Cs2Bi2Fe2O7 (P-3m1)

The starting structure is that of Cs2Sb2Al2O7 (P-3m1), with Al replaced by Fe, and Sb replaced by Bi.

VASP relaxed the atoms and the lattice in PBE+U, with PBE PAW potentials (O, Fe_pv, Cs_sv, Bi), a 520 eV cutoff, Gaussian smearing of 0.05 eV, U = 5.3 eV on Fe d and 4×3×2 k-points along the computed cell's own vectors. r2SCAN was run once at that geometry, with no U, from the same starting spins. The spins are collinear and spin–orbit coupling is left out, so no moment has an orbital part. An atom's moment is the part within a sphere round it, so the atoms' moments needn't add up to the cell's. In a test, such moments on V to Ni lay typically 0.2 to 0.4 μB from measured ordered moments. In a test, a search of spin orders like the one below ended with antiparallel spins for three in four known antiferromagnets, and with parallel ones for seven in eight ferromagnets.

Computing times, on virtual CPUs of a shared Intel Xeon server
Method | k-points | Work | Runs | Total CPU time
PBE+U (VASP) | 4×3×2 | 1 cell of 26 atoms, relaxed | 8 | 4.3 h
r2SCAN (VASP) | 4×3×2 | 1 cell of 26 atoms, fixed geometry | 1 | 86 min
A total includes any relaxation, mostly from another method's geometry, and further runs for band edges, spin states, other properties or references, whose cells and meshes can differ.

The PBE+U formation energy is against the pure elements, each relaxed by the same method but with no U on Fe. It includes the fitted corrections of Wang et al. (2021) that the Materials Project uses: −0.687 eV for each O and −2.256 eV for each Fe. In a test on known compounds, such values lay typically 0.05 eV per atom from measured enthalpies, and over 0.18 in one case of ten. It doesn't show whether the crystal is stable against other compounds.

Property | Method and value
Net spin moment of the 26-atom cell | PBE+U gives 0.00 μB, r2SCAN gives 0.00 μB
Formation energy | PBE+U gives −1.722 eV/atom
Volume | PBE+U gives 22.80 Å³ per atom

In PBE+U the state given has antiparallel spins that cancel, and a gap at the computed k-points. Its spins started with sizes of 5 μB on Fe. The cell was doubled to hold this order. The crystal was first relaxed from a start with parallel spins, and two other patterns of signs were then tried at that geometry. The lower lay 107 meV per atom of Fe below the first state, so it was relaxed in its turn and is the one given. The first had parallel spins, with a net moment of 20.00 μB for this cell. An order that wasn't tried may lie lower. The relaxation kept the symmetry of the atoms and their starting spins. Any distortions of under 0.02 Å were then averaged out.

The crystal is trigonal (P-3m1). Its 26-atom cell in extended XYZ format, in Å:
26
Lattice="-6.1232 0 0 0 0 -9.1273 0 -10.6058 0" pbc="T T T"
O -4.577 -9.713 -2.529
O -1.515 -6.196 -6.598
O -1.546 -9.713 -2.529
O -4.608 -6.196 -6.598
O 0 0 0
O 0 -8.82 -6.598
O -3.062 -7.089 -2.529
O -1.515 -4.41 -2.529
O -4.577 -0.893 -6.598
O -4.608 -4.41 -2.529
O -1.546 -0.893 -6.598
O -3.062 -5.303 0
O -3.062 -3.517 -6.598
O 0 -1.786 -2.529
Fe 0 0 -7.279
Fe 0 0 -1.848
Fe -3.062 -5.303 -7.279
Fe -3.062 -5.303 -1.848
Cs 0 -7.071 -3.696
Cs -3.062 -8.838 -5.431
Cs -3.062 -1.768 -3.696
Cs 0 -3.535 -5.431
Bi 0 -7.071 -7.749
Bi -3.062 -8.838 -1.378
Bi -3.062 -1.768 -7.749
Bi 0 -3.535 -1.378

Spin moments in μB, in the same order of atoms:
PBE+U: −0.11 −0.11 −0.11 −0.11 0.00 0.10 0.10 0.11 0.11 0.11 0.11 0.00 −0.10 −0.10 4.17 −4.17 −4.17 4.17 0.00 0.00 0.00 0.00 −0.02 −0.02 0.02 0.02
r2SCAN: −0.15 −0.15 −0.15 −0.15 0.00 0.14 0.14 0.15 0.15 0.15 0.15 0.00 −0.14 −0.14 3.94 −3.94 −3.94 3.94 0.00 0.00 0.00 0.00 −0.02 −0.02 0.02 0.02